Relaxed structures: SnSiAs2

In SnSiAs2, every Sn atom was replaced by Zn or Cd. Each began in the structure of SnSiAs2, and the atoms and the lattice relaxed within its symmetry.

SnSiAs2 (I-42d), unstable to distortion according to a learned potential, relaxed in LDA (GPAW):
{"group": "I-42d", "cell": {"a": 6.784, "c": 7.862}, "sites": [["As", "8d", 0.1909, 0.75, 0.625], ["Si", "4b", 0, 0, 0.5], ["Sn", "4a", 0, 0, 0]]}

SnSiAs2 (I-42d), unstable to distortion according to a learned potential, relaxed in SCAN (VASP):
{"group": "I-42d", "cell": {"a": 6.777, "c": 8.44}, "sites": [["As", "8d", 0.185, 0.75, 0.625], ["Si", "4b", 0, 0, 0.5], ["Sn", "4a", 0, 0, 0]]}

SnSiAs2 (I-42d), unstable to distortion according to a learned potential, relaxed in rMS-RPBEl (VASP):
{"group": "I-42d", "cell": {"a": 6.859, "c": 8.204}, "sites": [["As", "8d", 0.1852, 0.75, 0.625], ["Si", "4b", 0, 0, 0.5], ["Sn", "4a", 0, 0, 0]]}

CdSiAs2 (I-42d), relaxed in SCAN (VASP):
{"group": "I-42d", "cell": {"a": 5.9, "c": 10.935}, "sites": [["As", "8d", 0.2103, 0.75, 0.625], ["Cd", "4a", 0, 0, 0], ["Si", "4b", 0, 0, 0.5]]}

CdSiAs2 (I-42d), relaxed in rMS-RPBEl (VASP):
{"group": "I-42d", "cell": {"a": 5.943, "c": 11.045}, "sites": [["As", "8d", 0.2104, 0.75, 0.625], ["Cd", "4a", 0, 0, 0], ["Si", "4b", 0, 0, 0.5]]}

ZnSiAs2 (I-42d), held on the lattice of SnSiAs2, relaxed in r2SCAN (VASP):
{"group": "I-42d", "cell": {"a": 6.797, "c": 8.428}, "sites": [["As", "8d", 0.2108, 0.75, 0.625], ["Si", "4b", 0, 0, 0.5], ["Zn", "4a", 0, 0, 0]]}

ZnSiAs2 (I-42d), held on the lattice of SnSiAs2, relaxed in PBEsol (VASP):
{"group": "I-42d", "cell": {"a": 6.85, "c": 7.911}, "sites": [["As", "8d", 0.2141, 0.75, 0.625], ["Si", "4b", 0, 0, 0.5], ["Zn", "4a", 0, 0, 0]]}

ZnSiAs2 (I-42d), held on the lattice of SnSiAs2, relaxed in LDA (GPAW):
{"group": "I-42d", "cell": {"a": 6.784, "c": 7.862}, "sites": [["As", "8d", 0.2177, 0.75, 0.625], ["Si", "4b", 0, 0, 0.5], ["Zn", "4a", 0, 0, 0]]}
